Relaxed structures: Hf2Zr2Al3

One point defect at a time was put into Hf2Zr2Al3: Hf-on-Al antisite (site 1 of 2); Al-on-Hf antisite; C interstitial. The perfect cell has 28 atoms. Its lattice was held, and the atoms relaxed.

A neutral Hf-on-Al antisite (site 1 of 2) in Hf2Zr2Al3 (Cmmm), 28-atom cell, relaxed in r2SCAN:
{"group": "C2/m", "cell": {"a": 10.766, "b": 10.841, "c": 10.766, "beta": 120.0}, "sites": [["Al", "2a", 0, 0, 0], ["Al", "2c", 0, 0, 0.5], ["Al", "2d", 0, 0.5, 0.5], ["Al", "4i", 0.001, 0.5, 0.2539], ["Al", "4i", 0.0023, 0, 0.2512], ["Al", "4i", 0.247, 0, 0.0005], ["Al", "4i", 0.2494, 0, 0.4985], ["Hf", "2b", 0, 0.5, 0], ["Hf", "8j", 0.245, 0.1299, 0.7461], ["Hf", "8j", 0.2499, 0.1283, 0.2511], ["Zr", "8j", 0.0819, 0.248, 0.9157], ["Zr", "8j", 0.0833, 0.2495, 0.4187]]}

A neutral Hf-on-Al antisite (site 1 of 2) in Hf2Zr2Al3 (Cmmm), 28-atom cell, relaxed in PBEsol:
{"group": "C2/m", "cell": {"a": 10.692, "b": 10.746, "c": 10.692, "beta": 120.0}, "sites": [["Al", "2a", 0, 0, 0], ["Al", "2c", 0, 0, 0.5], ["Al", "2d", 0, 0.5, 0.5], ["Al", "4i", 0.001, 0.5, 0.2537], ["Al", "4i", 0.0022, 0, 0.2511], ["Al", "4i", 0.2471, 0, 0.0005], ["Al", "4i", 0.2493, 0, 0.4986], ["Hf", "2b", 0, 0.5, 0], ["Hf", "8j", 0.245, 0.1297, 0.7463], ["Hf", "8j", 0.25, 0.3719, 0.749], ["Zr", "8j", 0.0815, 0.249, 0.9158], ["Zr", "8j", 0.0835, 0.2495, 0.4188]]}

A neutral Al-on-Hf antisite in Hf2Zr2Al3 (Cmmm), 28-atom cell, relaxed in r2SCAN:
{"group": "Fmm2", "cell": {"a": 10.766, "b": 18.648, "c": 10.841}, "sites": [["Al", "4a", 0, 0, 0.885], ["Al", "8c", 0, 0.2498, 0.7493], ["Al", "8d", 0.2485, 0, 0.2488], ["Al", "16e", 0.1249, 0.1244, 0.2508], ["Al", "16e", 0.1253, 0.1251, 0.7472], ["Hf", "4a", 0, 0, 0.126], ["Hf", "4a", 0, 0, 0.3838], ["Hf", "4a", 0, 0, 0.6277], ["Hf", "8b", 0.25, 0.25, 0.1183], ["Hf", "8b", 0.25, 0.25, 0.3761], ["Zr", "8c", 0, 0.1655, 0.9988], ["Zr", "8c", 0, 0.1665, 0.5003], ["Zr", "16e", 0.2486, 0.0828, 0.0007]]}

A neutral Al-on-Hf antisite in Hf2Zr2Al3 (Cmmm), 28-atom cell, relaxed in PBEsol:
{"group": "Fmm2", "cell": {"a": 10.692, "b": 18.519, "c": 10.746}, "sites": [["Al", "4a", 0, 0, 0.8846], ["Al", "8c", 0, 0.2498, 0.7492], ["Al", "8d", 0.2488, 0, 0.2489], ["Al", "16e", 0.125, 0.1244, 0.2509], ["Al", "16e", 0.1252, 0.1251, 0.747], ["Hf", "4a", 0, 0, 0.1263], ["Hf", "4a", 0, 0, 0.3834], ["Hf", "4a", 0, 0, 0.6276], ["Hf", "8b", 0.25, 0.25, 0.1183], ["Hf", "8b", 0.25, 0.25, 0.3757], ["Zr", "8c", 0, 0.1654, 0.999], ["Zr", "8c", 0, 0.1665, 0.5001], ["Zr", "16e", 0.2486, 0.0828, 0.0009]]}

A neutral C interstitial in Hf2Zr2Al3 (Cmmm), 28-atom cell, relaxed in r2SCAN:
{"group": "Fmm2", "cell": {"a": 10.766, "b": 18.648, "c": 10.841}, "sites": [["Al", "4a", 0, 0, 0.5343], ["Al", "4a", 0, 0, 0.9995], ["Al", "8b", 0.25, 0.25, 0.0068], ["Al", "16e", 0.1248, 0.127, 0.5091], ["Al", "16e", 0.1271, 0.1246, 0.0007], ["C", "4a", 0, 0, 0.3536], ["Hf", "8c", 0, 0.2493, 0.8762], ["Hf", "8c", 0, 0.2497, 0.634], ["Hf", "8d", 0.2277, 0, 0.3757], ["Hf", "8d", 0.2498, 0, 0.1317], ["Zr", "8c", 0, 0.0853, 0.7568], ["Zr", "8c", 0, 0.0923, 0.2437], ["Zr", "16e", 0.2495, 0.1667, 0.7559]]}

A neutral C interstitial in Hf2Zr2Al3 (Cmmm), 28-atom cell, relaxed in PBEsol:
{"group": "Fmm2", "cell": {"a": 10.692, "b": 18.519, "c": 10.746}, "sites": [["Al", "4a", 0, 0, 0.5376], ["Al", "4a", 0, 0, 0.9994], ["Al", "8b", 0.25, 0.25, 0.0067], ["Al", "16e", 0.1245, 0.1268, 0.5087], ["Al", "16e", 0.1272, 0.1245, 0.0004], ["C", "4a", 0, 0, 0.3549], ["Hf", "8c", 0, 0.2493, 0.8763], ["Hf", "8c", 0, 0.2497, 0.6338], ["Hf", "8d", 0.2259, 0, 0.3758], ["Hf", "8d", 0.2492, 0, 0.1316], ["Zr", "8c", 0, 0.0859, 0.757], ["Zr", "8c", 0, 0.0929, 0.2433], ["Zr", "16e", 0.2496, 0.1667, 0.7557]]}
